Relaxed structures: Zn2Si2S3Te3

Shear strain was applied to Zn2Si2S3Te3 between [001] and [010]. The strain is the decrease of the right angle between them, in hundredths of a radian. Indices refer to the conventional cell of the ordered crystal (C2/m). Only the atoms relaxed in the strained cells.

Zn2Si2S3Te3 (C2/m), unstable to distortion according to a learned potential, relaxed in PBE (VASP):
{"group": "C2/m", "cell": {"a": 19.37, "b": 3.735, "c": 6.639, "beta": 108.23}, "sites": [["S", "2a", 0, 0, 0], ["S", "4i", 0.1549, 0.5, 0.0043], ["Si", "4i", 0.0889, 0.5, 0.221], ["Te", "2d", 0, 0.5, 0.5], ["Te", "4i", 0.168, 0, 0.4763], ["Zn", "4i", 0.1013, 0, 0.794]]}

Zn2Si2S3Te3 (C2/m), +1.5% shear strain between [001] and [010], relaxed in PBE (VASP):
{"group": "P-1", "cell": {"a": 3.735, "b": 6.639, "c": 9.856, "alpha": 107.74, "beta": 100.65, "gamma": 90.86}, "sites": [["S", "1a", 0, 0, 0], ["S", "2i", 0.3529, 0.9955, 0.6903], ["Si", "2i", 0.4153, 0.7788, 0.8221], ["Te", "1e", 0.5, 0.5, 0], ["Te", "2i", 0.1673, 0.4765, 0.336], ["Zn", "2i", 0.0912, 0.7943, 0.2028]]}

Zn2Si2S3Te3 (C2/m), +3% shear strain between [001] and [010], relaxed in PBE (VASP):
{"group": "P-1", "cell": {"a": 3.736, "b": 6.639, "c": 9.847, "alpha": 107.59, "beta": 100.39, "gamma": 91.72}, "sites": [["S", "1a", 0, 0, 0], ["S", "2i", 0.3608, 0.9946, 0.6901], ["Si", "2i", 0.4197, 0.778, 0.8221], ["Te", "1e", 0.5, 0.5, 0], ["Te", "2i", 0.1664, 0.4774, 0.336], ["Zn", "2i", 0.0808, 0.7954, 0.203]]}

Zn2Si2S3Te3 (C2/m), +4.5% shear strain between [001] and [010], relaxed in PBE (VASP):
{"group": "P-1", "cell": {"a": 3.736, "b": 6.64, "c": 9.838, "alpha": 107.43, "beta": 100.13, "gamma": 92.58}, "sites": [["S", "1a", 0, 0, 0], ["S", "2i", 0.3686, 0.9932, 0.6898], ["Si", "2i", 0.4243, 0.7767, 0.822], ["Te", "1e", 0.5, 0.5, 0], ["Te", "2i", 0.1654, 0.479, 0.336], ["Zn", "2i", 0.0705, 0.7974, 0.2033]]}
